Relaxed structures: ScTe

The amount of S in ScTe was varied, by putting it in place of one Te atom (site 2 of 2) in cells of 32 and 8 atoms. In each cell the atoms and the lattice relaxed.

ScTe (P63/mmc), relaxed in optB88-vdW (VASP):
{"group": "P6_3/mmc", "cell": {"a": 4.132, "c": 13.759}, "sites": [["Sc", "4f", "1/3", "2/3", 0.6193], ["Te", "2a", 0, 0, 0], ["Te", "2c", "1/3", "2/3", 0.25]]}

ScTe (P63/mmc), relaxed in r2SCAN+rVV10 (VASP):
{"group": "P6_3/mmc", "cell": {"a": 4.119, "c": 13.732}, "sites": [["Sc", "4f", "1/3", "2/3", 0.6194], ["Te", "2a", 0, 0, 0], ["Te", "2c", "1/3", "2/3", 0.25]]}

S substituting for Te (site 2 of 2) in ScTe (P63/mmc), 6.25% S, relaxed in r2SCAN (our DFT code):
{"group": "P-6m2", "cell": {"a": 8.195, "c": 13.748}, "sites": [["S", "1a", 0, 0, 0], ["Sc", "2g", 0, 0, 0.3682], ["Sc", "2i", "2/3", "1/3", 0.1288], ["Sc", "6n", 0.0076, 0.5038, 0.3707], ["Sc", "6n", 0.1473, 0.2946, 0.1204], ["Te", "1f", "2/3", "1/3", 0.5], ["Te", "2h", "1/3", "2/3", 0.2348], ["Te", "3j", 0.5009, 0.0018, 0], ["Te", "3k", 0.1668, 0.3335, 0.5], ["Te", "6n", 0.3355, 0.1678, 0.2513]]}

S substituting for Te (site 2 of 2) in ScTe (P63/mmc), 6.25% S, relaxed in PBEsol (our DFT code):
{"group": "P-6m2", "cell": {"a": 8.051, "c": 13.643}, "sites": [["S", "1a", 0, 0, 0], ["Sc", "2g", 0, 0, 0.3679], ["Sc", "2i", "2/3", "1/3", 0.1292], ["Sc", "6n", 0.0111, 0.5056, 0.369], ["Sc", "6n", 0.1475, 0.2951, 0.1216], ["Te", "1f", "2/3", "1/3", 0.5], ["Te", "2h", "1/3", "2/3", 0.2313], ["Te", "3j", 0.5005, 0.001, 0], ["Te", "3k", 0.1668, 0.3336, 0.5], ["Te", "6n", 0.3361, 0.1681, 0.2517]]}

S substituting for Te (site 2 of 2) in ScTe (P63/mmc), 6.25% S, relaxed in HSE06 (our DFT code):
{"group": "P-6m2", "cell": {"a": 8.137, "c": 13.726}, "sites": [["S", "1a", 0, 0, 0], ["Sc", "2g", 0, 0, 0.3674], ["Sc", "2i", "2/3", "1/3", 0.1285], ["Sc", "6n", 0.0088, 0.5044, 0.3711], ["Sc", "6n", 0.1457, 0.2915, 0.1203], ["Te", "1f", "2/3", "1/3", 0.5], ["Te", "2h", "1/3", "2/3", 0.233], ["Te", "3j", 0.5007, 0.0015, 0], ["Te", "3k", 0.1666, 0.3331, 0.5], ["Te", "6n", 0.3365, 0.1683, 0.2517]]}

S substituting for Te (site 2 of 2) in ScTe (P63/mmc), 25% S, relaxed in r2SCAN (our DFT code):
8
Lattice="3.9776 0 0 -1.9888 3.4447 0 0 0 13.797" pbc="T T T"
Te 0 0 0.151
Sc 1.989 1.148 1.946
S 0 2.296 3.449
Sc 1.989 1.148 4.953
Te 0 0 6.747
Sc 0 2.296 8.54
Te 1.989 1.148 10.348
Sc 0 2.296 12.156

S substituting for Te (site 2 of 2) in ScTe (P63/mmc), 25% S, relaxed in PBEsol (our DFT code):
8
Lattice="3.8842 0 0 -1.9421 3.3638 0 0 0 13.8392" pbc="T T T"
Te 0 0 0.159
Sc 1.942 1.121 1.95
S 0 2.243 3.46
Sc 1.942 1.121 4.97
Te 0 0 6.761
Sc 0 2.243 8.551
Te 1.942 1.121 10.379
Sc 0 2.243 12.208

S substituting for Te (site 2 of 2) in ScTe (P63/mmc), 25% S, relaxed in optB88-vdW (VASP):
8
Lattice="3.9646 0 0 -1.9823 3.4334 0 0 0 13.88" pbc="T T T"
Te 0 0 0.159
Sc 1.982 1.144 1.96
S 0 2.289 3.47
Sc 1.982 1.144 4.98
Te 0 0 6.781
Sc 0 2.289 8.583
Te 1.982 1.144 10.41
Sc 0 2.289 12.237

S substituting for Te (site 2 of 2) in ScTe (P63/mmc), 25% S, relaxed in r2SCAN+rVV10 (VASP):
8
Lattice="3.961 0 0 -1.9805 3.4303 0 0 0 13.8129" pbc="T T T"
Te 0 0 0.154
Sc 1.98 1.143 1.947
S 0 2.287 3.453
Sc 1.98 1.143 4.959
Te 0 0 6.753
Sc 0 2.287 8.546
Te 1.98 1.143 10.36
Sc 0 2.287 12.173

S substituting for Te (site 2 of 2) in ScTe (P63/mmc), 25% S, relaxed in HSE06 (our DFT code):
8
Lattice="3.9499 0 0 -1.975 3.4207 0 0 0 13.8015" pbc="T T T"
Te 0 0 0.151
Sc 1.975 1.14 1.953
S 0 2.281 3.45
Sc 1.975 1.14 4.948
Te 0 0 6.75
Sc 0 2.281 8.553
Te 1.975 1.14 10.351
Sc 0 2.281 12.149
